Trigonal CaNiO3 from first principles

The starting structure is a calculated one from the Alexandria database (agm002297777).

r2SCAN: meta-GGA DFT, gave the structure
HSE06: hybrid DFT, at the r2SCAN geometry
PBEsol: plane-wave DFT, relaxed for itself
PET-OMAD-S: machine-learned potential, relaxed for itself

Computing times, on virtual CPUs of a shared Intel Xeon server
Method | k-points | One run
r2SCAN | 8×8×8 | 90 s on 1 CPU
PBEsol | 8×8×8 | 56 s on 1 CPU
r2SCAN+rVV10 | 8×8×8 | 2.5 min on 1 CPU
HSE06 | 8×8×8 | 76 s on 8 CPUs
PET-OMAD-S | n/a | under 1 s on 1 CPU
PBEsol+DMFT (w2dynamics) | 8×8×8 | not given
One run is the wall time to compute the 10-atom cell from scratch, at fixed geometry with those k-points, plus any analysis of its bands, orbitals and charges, which differs between methods. DMFT's k-points and times are for primitive cells, which can have fewer atoms, and one run covers its bands and all the iterations of its loop.

The properties listed below are for a state with no moment on Ni. The density of states is a broadened average over interpolated bands, and can be 20% or more from the value at the Fermi level itself.

{"space_group": "R-3c (No. 167, hexagonal axes)", "abc_angstrom": [5.3, 5.3, 12.383], "angles": [90, 90, 120], "sites": [["O", "18e", 0, 0.4277, 0.25], ["Ca", "6a", 0, 0, 0.25], ["Ni", "6b", 0, 0, 0]]}

Property | Method and value
Band gap (eV) | r2SCAN gives 0.11, HSE06 gives 0.42, PBEsol gives 0.00
Formation energy (eV/atom) | r2SCAN gives −1.806, PBEsol gives −1.652
Volume per atom (Å³) | r2SCAN gives 10.04, PBEsol gives 9.99, PET-OMAD-S gives 9.95
Bulk modulus (GPa) | PBEsol gives 178
Density of states at E_F (states/eV per atom) | PBEsol gives 0.57
Shear modulus (GPa) | PBEsol gives 29
Debye temperature from elasticity (K) | PBEsol gives 381
Highest phonon at Γ (cm⁻¹) | PBEsol gives 638, PET-OMAD-S gives 634

The r2SCAN gap is so narrow that the bands may be crossed or inverted. Dynamical mean-field theory (PBEsol+DMFT in w2dynamics; U = 8.9 eV and J = 0.93 eV on Ni d; a static U of 8 eV on O p) describes the paramagnet at 600 K. Such results depend on U and J, and some true Mott insulators stay metals. The paramagnet is a semimetal, or has a gap too narrow to survive at this temperature. It has no large unscreened d moment.

At 0 K, PBEsol finds it unstable, with imaginary vibration at the zone centre (down to 100i cm⁻¹).